Relaxed structures: La2CrAlO6

In La2CrAlO6, every Cr atom was replaced by V, Mn or Fe. Each began in the structure of La2CrAlO6, and the atoms and the lattice relaxed within its symmetry.

La2CrAlO6 (P4/mmm), spin-polarized, not the ground state, unstable to distortion according to a learned potential, relaxed in r2SCAN:
{"group": "P4/mmm", "cell": {"a": 5.409, "c": 3.845}, "sites": [["Al", "1a", 0, 0, 0], ["Cr", "1c", 0.5, 0.5, 0], ["La", "2e", 0, 0.5, 0.5], ["O", "1b", 0, 0, 0.5], ["O", "1d", 0.5, 0.5, 0.5], ["O", "4j", 0.2449, 0.2449, 0]]}

La2VAlO6 (P4/mmm), spin-polarized, unstable to distortion according to a learned potential, relaxed in r2SCAN:
{"group": "P4/mmm", "cell": {"a": 5.473, "c": 3.795}, "sites": [["Al", "1a", 0, 0, 0], ["La", "2e", 0, 0.5, 0.5], ["O", "1b", 0, 0, 0.5], ["O", "1d", 0.5, 0.5, 0.5], ["O", "4j", 0.2431, 0.2431, 0], ["V", "1c", 0.5, 0.5, 0]]}

La2VAlO6 (P4/mmm), spin-polarized, unstable to distortion according to a learned potential, relaxed in PBEsol:
{"group": "P4/mmm", "cell": {"a": 5.42, "c": 3.793}, "sites": [["Al", "1a", 0, 0, 0], ["La", "2e", 0, 0.5, 0.5], ["O", "1b", 0, 0, 0.5], ["O", "1d", 0.5, 0.5, 0.5], ["O", "4j", 0.2444, 0.2444, 0], ["V", "1c", 0.5, 0.5, 0]]}

La2MnAlO6 (P4/mmm), spin-polarized, unstable to distortion according to a learned potential, relaxed in r2SCAN:
{"group": "P4/mmm", "cell": {"a": 5.45, "c": 3.828}, "sites": [["Al", "1a", 0, 0, 0], ["La", "2e", 0, 0.5, 0.5], ["Mn", "1c", 0.5, 0.5, 0], ["O", "1b", 0, 0, 0.5], ["O", "1d", 0.5, 0.5, 0.5], ["O", "4j", 0.2434, 0.2434, 0]]}

La2MnAlO6 (P4/mmm), spin-polarized, unstable to distortion according to a learned potential, relaxed in PBEsol (doubtful):
{"group": "P4/mmm", "cell": {"a": 5.341, "c": 3.828}, "sites": [["Al", "1a", 0, 0, 0], ["La", "2e", 0, 0.5, 0.5], ["Mn", "1c", 0.5, 0.5, 0], ["O", "1b", 0, 0, 0.5], ["O", "1d", 0.5, 0.5, 0.5], ["O", "4j", 0.2472, 0.2472, 0]]}

La2FeAlO6 (P4/mmm), spin-polarized, unstable to distortion according to a learned potential, relaxed in r2SCAN:
{"group": "P4/mmm", "cell": {"a": 5.446, "c": 3.865}, "sites": [["Al", "1a", 0, 0, 0], ["Fe", "1c", 0.5, 0.5, 0], ["La", "2e", 0, 0.5, 0.5], ["O", "1b", 0, 0, 0.5], ["O", "1d", 0.5, 0.5, 0.5], ["O", "4j", 0.2425, 0.2425, 0]]}

La2FeAlO6 (P4/mmm), spin-polarized, unstable to distortion according to a learned potential, relaxed in PBEsol (doubtful):
{"group": "P4/mmm", "cell": {"a": 5.347, "c": 3.747}, "sites": [["Al", "1a", 0, 0, 0], ["Fe", "1c", 0.5, 0.5, 0], ["La", "2e", 0, 0.5, 0.5], ["O", "1b", 0, 0, 0.5], ["O", "1d", 0.5, 0.5, 0.5], ["O", "4j", 0.2485, 0.2485, 0]]}
